Relaxed structures: Sr2Zn3Ga4Pb

A uniaxial stress strained Sr2Zn3Ga4Pb along [110]. Positive strain is tensile. The atoms and the rest of the lattice relaxed, so that the only stress is the imposed one.

Sr2Zn3Ga4Pb (P-4m2), -0.8% uniaxial strain along [110], relaxed in r2SCAN (VASP):
{"group": "C222", "cell": {"a": 6.227, "b": 6.279, "c": 11.132}, "sites": [["Ga", "2c", 0, 0.5, 0.5], ["Ga", "2d", 0, 0, 0.5], ["Ga", "4k", 0.25, 0.25, 0.8479], ["Pb", "2b", 0, 0.5, 0], ["Sr", "4k", 0.25, 0.25, 0.2629], ["Zn", "2a", 0, 0, 0], ["Zn", "4k", 0.25, 0.25, 0.624]]}

Sr2Zn3Ga4Pb (P-4m2), -0.8% uniaxial strain along [110], relaxed in PBEsol (GPAW):
{"group": "C222", "cell": {"a": 6.188, "b": 6.245, "c": 11.058}, "sites": [["Ga", "2c", 0, 0.5, 0.5], ["Ga", "2d", 0, 0, 0.5], ["Ga", "4k", 0.25, 0.25, 0.8474], ["Pb", "2b", 0, 0.5, 0], ["Sr", "4k", 0.25, 0.25, 0.2625], ["Zn", "2a", 0, 0, 0], ["Zn", "4k", 0.25, 0.25, 0.6239]]}

Sr2Zn3Ga4Pb (P-4m2), +0.8% uniaxial strain along [110], relaxed in r2SCAN (VASP):
{"group": "C222", "cell": {"a": 6.272, "b": 6.327, "c": 11.068}, "sites": [["Ga", "2c", 0, 0.5, 0.5], ["Ga", "2d", 0, 0, 0.5], ["Ga", "4k", 0.25, 0.25, 0.1519], ["Pb", "2b", 0, 0.5, 0], ["Sr", "4k", 0.25, 0.25, 0.7371], ["Zn", "2a", 0, 0, 0], ["Zn", "4k", 0.25, 0.25, 0.3769]]}

Sr2Zn3Ga4Pb (P-4m2), +0.8% uniaxial strain along [110], relaxed in PBEsol (GPAW):
{"group": "C222", "cell": {"a": 6.23, "b": 6.288, "c": 11.006}, "sites": [["Ga", "2c", 0, 0.5, 0.5], ["Ga", "2d", 0, 0, 0.5], ["Ga", "4k", 0.25, 0.25, 0.1525], ["Pb", "2b", 0, 0.5, 0], ["Sr", "4k", 0.25, 0.25, 0.7374], ["Zn", "2a", 0, 0, 0], ["Zn", "4k", 0.25, 0.25, 0.3769]]}

Sr2Zn3Ga4Pb (P-4m2), +1.6% uniaxial strain along [110], relaxed in r2SCAN (VASP):
{"group": "C222", "cell": {"a": 6.265, "b": 6.377, "c": 11.042}, "sites": [["Ga", "2c", 0, 0.5, 0.5], ["Ga", "2d", 0, 0, 0.5], ["Ga", "4k", 0.25, 0.25, 0.1518], ["Pb", "2b", 0, 0.5, 0], ["Sr", "4k", 0.25, 0.25, 0.737], ["Zn", "2a", 0, 0, 0], ["Zn", "4k", 0.25, 0.25, 0.3773]]}

Sr2Zn3Ga4Pb (P-4m2), +1.6% uniaxial strain along [110], relaxed in PBEsol (GPAW):
{"group": "C222", "cell": {"a": 6.222, "b": 6.338, "c": 10.982}, "sites": [["Ga", "2c", 0, 0.5, 0.5], ["Ga", "2d", 0, 0, 0.5], ["Ga", "4k", 0.25, 0.25, 0.1524], ["Pb", "2b", 0, 0.5, 0], ["Sr", "4k", 0.25, 0.25, 0.7373], ["Zn", "2a", 0, 0, 0], ["Zn", "4k", 0.25, 0.25, 0.3773]]}

Sr2Zn3Ga4Pb (P-4m2), +1.6% uniaxial strain along [110], other dimensions held, relaxed in r2SCAN (VASP):
{"group": "C222", "cell": {"a": 6.277, "b": 6.377, "c": 11.097}, "sites": [["Ga", "2c", 0, 0.5, 0.5], ["Ga", "2d", 0, 0, 0.5], ["Ga", "4k", 0.25, 0.25, 0.1518], ["Pb", "2b", 0, 0.5, 0], ["Sr", "4k", 0.25, 0.25, 0.7369], ["Zn", "2a", 0, 0, 0], ["Zn", "4k", 0.25, 0.25, 0.3772]]}

Sr2Zn3Ga4Pb (P-4m2), +1.6% uniaxial strain along [110], other dimensions held, relaxed in PBEsol (GPAW):
{"group": "C222", "cell": {"a": 6.238, "b": 6.338, "c": 11.03}, "sites": [["Ga", "2c", 0, 0.5, 0.5], ["Ga", "2d", 0, 0, 0.5], ["Ga", "4k", 0.25, 0.25, 0.1524], ["Pb", "2b", 0, 0.5, 0], ["Sr", "4k", 0.25, 0.25, 0.7372], ["Zn", "2a", 0, 0, 0], ["Zn", "4k", 0.25, 0.25, 0.3771]]}
